Relaxed structures: WMo3Se8

A uniaxial stress strained WMo3Se8 along [100]. Positive strain is tensile. Indices refer to the conventional cell of the ordered crystal (Pmm2). On the hexagonal axes of the simpler crystal in which Mo and W aren't told apart, [100] is of the type <11-20>. The atoms and the rest of the lattice relaxed, so that the only stress is the imposed one.

WMo3Se8 (Pmm2), +0.75% uniaxial strain along [100], relaxed in rev-vdW-DF2 (VASP):
{"group": "Pmm2", "cell": {"a": 3.328, "b": 13.018, "c": 5.712}, "sites": [["Mo", "1a", 0, 0, 0.3337], ["Mo", "1c", 0.5, 0, 0.8338], ["Mo", "1d", 0.5, 0.5, 0.1671], ["Se", "2g", 0, 0.1286, 0.6677], ["Se", "2g", 0, 0.371, 0.3322], ["Se", "2h", 0.5, 0.1286, 0.1677], ["Se", "2h", 0.5, 0.3711, 0.8325], ["W", "1b", 0, 0.5, 0.6653]]}

WMo3Se8 (Pmm2), +1.5% uniaxial strain along [100], relaxed in rev-vdW-DF2 (VASP):
{"group": "Pmm2", "cell": {"a": 3.352, "b": 13.0, "c": 5.702}, "sites": [["Mo", "1a", 0, 0, 0.3341], ["Mo", "1c", 0.5, 0, 0.8341], ["Mo", "1d", 0.5, 0.5, 0.1667], ["Se", "2g", 0, 0.1285, 0.6687], ["Se", "2g", 0, 0.3711, 0.3312], ["Se", "2h", 0.5, 0.1285, 0.1687], ["Se", "2h", 0.5, 0.3712, 0.8314], ["W", "1b", 0, 0.5, 0.6649]]}

WMo3Se8 (Pmm2), +2.25% uniaxial strain along [100], relaxed in rev-vdW-DF2 (VASP):
{"group": "Pmm2", "cell": {"a": 3.377, "b": 12.982, "c": 5.692}, "sites": [["Mo", "1a", 0, 0, 0.3345], ["Mo", "1c", 0.5, 0, 0.8345], ["Mo", "1d", 0.5, 0.5, 0.1663], ["Se", "2g", 0, 0.1284, 0.6697], ["Se", "2g", 0, 0.3712, 0.3302], ["Se", "2h", 0.5, 0.1284, 0.1698], ["Se", "2h", 0.5, 0.3713, 0.8304], ["W", "1b", 0, 0.5, 0.6646]]}

WMo3Se8 (Pmm2), +2.25% uniaxial strain along [100], other dimensions held, relaxed in rev-vdW-DF2 (VASP):
{"group": "Pmm2", "cell": {"a": 3.377, "b": 13.032, "c": 5.721}, "sites": [["Mo", "1a", 0, 0, 0.3343], ["Mo", "1c", 0.5, 0, 0.8343], ["Mo", "1d", 0.5, 0.5, 0.1666], ["Se", "2g", 0, 0.1278, 0.6691], ["Se", "2g", 0, 0.3719, 0.3308], ["Se", "2h", 0.5, 0.1277, 0.1692], ["Se", "2h", 0.5, 0.372, 0.8309], ["W", "1b", 0, 0.5, 0.6648]]}
